Relaxed structures: Sr5Mg4Zn

Films of Sr5Mg4Zn with (101) faces were cut to different thicknesses. Each has the bulk's composition, and bare surfaces. Indices refer to the conventional cell of the ordered crystal (P4/mmm). On the cubic axes of the simpler crystal in which Mg and Zn aren't told apart, (101) is of the type {510}. The in-plane lattice was held at the bulk's, and all atoms relaxed.

The (101) surface of Sr5Mg4Zn (P4/mmm), 4.0 Å film, relaxed in PBEsol:
10
Lattice="20.8734 0 0 0 4.0607 0 0 0 16.2758" pbc="T T F"
Sr 11.671 0 6.733
Sr 15.939 0 6.66
Mg 2.153 2.03 7.067
Mg 5.38 2.03 7.54
Sr 20.083 0 8.138
Zn 9.647 2.03 8.138
Mg 13.913 2.03 8.735
Mg 17.141 2.03 9.209
Sr 7.622 0 9.543
Sr 3.355 0 9.616

The (101) surface of Sr5Mg4Zn (P4/mmm), 8.0 Å film, relaxed in PBEsol:
20
Lattice="20.8734 0 0 0 4.0607 0 0 0 20.259" pbc="T T F"
Mg 1.857 2.03 6.393
Mg 5.039 2.03 6.592
Sr 11.393 0 7.064
Sr 15.619 0 7.679
Sr 19.998 0 7.986
Sr 7.545 0 8.623
Sr 3.286 0 8.791
Zn 10.121 2.03 9.191
Mg 13.036 2.03 9.398
Mg 17.754 2.03 9.821
Mg 0.749 2.03 10.438
Mg 5.468 2.03 10.861
Zn 8.382 2.03 11.068
Sr 15.218 0 11.468
Sr 10.959 0 11.636
Sr 19.379 0 12.273
Sr 2.885 0 12.58
Sr 7.111 0 13.195
Mg 13.464 2.03 13.667
Mg 16.647 2.03 13.866

The (101) surface of Sr5Mg4Zn (P4/mmm), 11.9 Å film, relaxed in PBEsol:
30
Lattice="20.8734 0 0 0 4.0607 0 0 0 24.2421" pbc="T T F"
Mg 2.171 2.03 6.354
Sr 11.408 0 6.906
Mg 5.33 2.03 7.178
Sr 15.744 0 7.413
Sr 20.095 0 7.866
Sr 3.135 0 8.909
Zn 9.993 2.03 8.861
Mg 13.332 2.03 9.071
Sr 7.552 0 9.479
Mg 17.706 2.03 9.637
Mg 0.691 2.03 10.42
Sr 11.101 0 10.958
Mg 4.918 2.03 11.05
Sr 15.241 0 11.41
Sr 19.294 0 12.121
Zn 8.857 2.03 12.121
Sr 2.473 0 12.832
Mg 12.795 2.03 13.192
Sr 6.613 0 13.284
Mg 17.023 2.03 13.822
Mg 0.008 2.03 14.605
Sr 10.162 0 14.763
Mg 4.382 2.03 15.172
Sr 14.579 0 15.334
Zn 7.721 2.03 15.381
Sr 18.492 0 16.377
Sr 1.97 0 16.83
Mg 12.383 2.03 17.064
Sr 6.306 0 17.336
Mg 15.543 2.03 17.888

The (101) surface of Sr5Mg4Zn (P4/mmm), 15.9 Å film, relaxed in PBEsol:
40
Lattice="20.8734 0 0 0 4.0607 0 0 0 28.2253" pbc="T T F"
Mg 2.239 2.03 6.403
Sr 11.262 0 6.93
Mg 5.428 2.03 7.166
Sr 15.712 0 7.358
Sr 20.122 0 7.735
Zn 9.885 2.03 8.913
Sr 3.251 0 8.978
Mg 13.292 2.03 9.025
Mg 17.722 2.03 9.534
Sr 7.471 0 9.614
Mg 0.611 2.03 10.315
Sr 11.118 0 10.935
Sr 15.229 0 11.33
Mg 5.013 2.03 11.363
Sr 19.218 0 12.05
Zn 8.761 2.03 12.01
Sr 2.38 0 12.715
Mg 12.902 2.03 13.213
Sr 6.713 0 13.649
Mg 16.871 2.03 13.792
Mg 0.053 2.03 14.433
Sr 10.211 0 14.576
Mg 4.021 2.03 15.012
Sr 14.544 0 15.511
Sr 18.579 0 16.175
Zn 8.163 2.03 16.215
Sr 1.695 0 16.895
Mg 11.91 2.03 16.862
Sr 5.805 0 17.29
Mg 16.313 2.03 17.911
Sr 9.452 0 18.611
Mg 20.075 2.03 18.691
Sr 13.672 0 19.248
Mg 3.632 2.03 19.2
Zn 7.038 2.03 19.312
Sr 17.675 0 20.49
Sr 1.212 0 20.868
Mg 11.496 2.03 21.059
Sr 5.662 0 21.295
Mg 14.685 2.03 21.823
